Relaxed structures: PdNi3Ge2Si2

Biaxial strain was applied to PdNi3Ge2Si2 in the (001) plane. Positive strain is tensile. Indices refer to the conventional cell of the ordered crystal (Pm). The atoms and the rest of the lattice relaxed, so that the only stress is the imposed one.

PdNi3Ge2Si2 (Pm), -2% biaxial strain in the (001) plane, relaxed in PBE (VASP):
{"group": "Pm", "cell": {"a": 5.286, "b": 3.376, "c": 6.06, "beta": 90.61}, "sites": [["Ge", "1a", 0.1954, 0, 0.5643], ["Ge", "1a", 0.6633, 0, 0.9281], ["Ni", "1a", 0.0037, 0, 0.1986], ["Ni", "1a", 0.5128, 0, 0.3041], ["Ni", "1b", 0.5029, 0.5, 0.6796], ["Pd", "1b", 0.0015, 0.5, 0.8149], ["Si", "1b", 0.3124, 0.5, 0.1], ["Si", "1b", 0.808, 0.5, 0.4104]]}

PdNi3Ge2Si2 (Pm), -1% biaxial strain in the (001) plane, relaxed in PBE (VASP):
{"group": "Pm", "cell": {"a": 5.34, "b": 3.411, "c": 5.989, "beta": 90.58}, "sites": [["Ge", "1a", 0.1955, 0, 0.5666], ["Ge", "1a", 0.6642, 0, 0.9259], ["Ni", "1a", 0.0036, 0, 0.1985], ["Ni", "1a", 0.5128, 0, 0.305], ["Ni", "1b", 0.5021, 0.5, 0.6789], ["Pd", "1b", 0.0006, 0.5, 0.8159], ["Si", "1b", 0.3135, 0.5, 0.1009], ["Si", "1b", 0.8078, 0.5, 0.4084]]}

PdNi3Ge2Si2 (Pm), +1% biaxial strain in the (001) plane, relaxed in PBE (VASP):
{"group": "Pm", "cell": {"a": 5.448, "b": 3.48, "c": 5.843, "beta": 90.5}, "sites": [["Ge", "1a", 0.1958, 0, 0.5716], ["Ge", "1a", 0.6661, 0, 0.9209], ["Ni", "1a", 0.0024, 0, 0.1986], ["Ni", "1a", 0.5126, 0, 0.3065], ["Ni", "1b", 0.5008, 0.5, 0.6773], ["Pd", "1b", 0.9992, 0.5, 0.8182], ["Si", "1b", 0.316, 0.5, 0.1027], ["Si", "1b", 0.8071, 0.5, 0.4041]]}

PdNi3Ge2Si2 (Pm), +2% biaxial strain in the (001) plane, relaxed in PBE (VASP):
{"group": "Pm", "cell": {"a": 5.502, "b": 3.514, "c": 5.775, "beta": 90.47}, "sites": [["Ge", "1a", 0.1961, 0, 0.574], ["Ge", "1a", 0.6671, 0, 0.9183], ["Ni", "1a", 0.0014, 0, 0.1991], ["Ni", "1a", 0.5123, 0, 0.307], ["Ni", "1b", 0.5002, 0.5, 0.6768], ["Pd", "1b", 0.9987, 0.5, 0.8194], ["Si", "1b", 0.3176, 0.5, 0.1033], ["Si", "1b", 0.8065, 0.5, 0.4021]]}

PdNi3Ge2Si2 (Pm), +2% biaxial strain in the (001) plane, other dimensions held, relaxed in PBE (VASP):
{"group": "Pm", "cell": {"a": 5.502, "b": 3.514, "c": 5.914, "beta": 90.55}, "sites": [["Ge", "1a", 0.1978, 0, 0.5718], ["Ge", "1a", 0.6683, 0, 0.9211], ["Ni", "1a", 0.0006, 0, 0.2007], ["Ni", "1a", 0.5107, 0, 0.3041], ["Ni", "1b", 0.5027, 0.5, 0.6778], ["Pd", "1b", 0.0011, 0.5, 0.8173], ["Si", "1b", 0.3138, 0.5, 0.1028], ["Si", "1b", 0.805, 0.5, 0.4044]]}
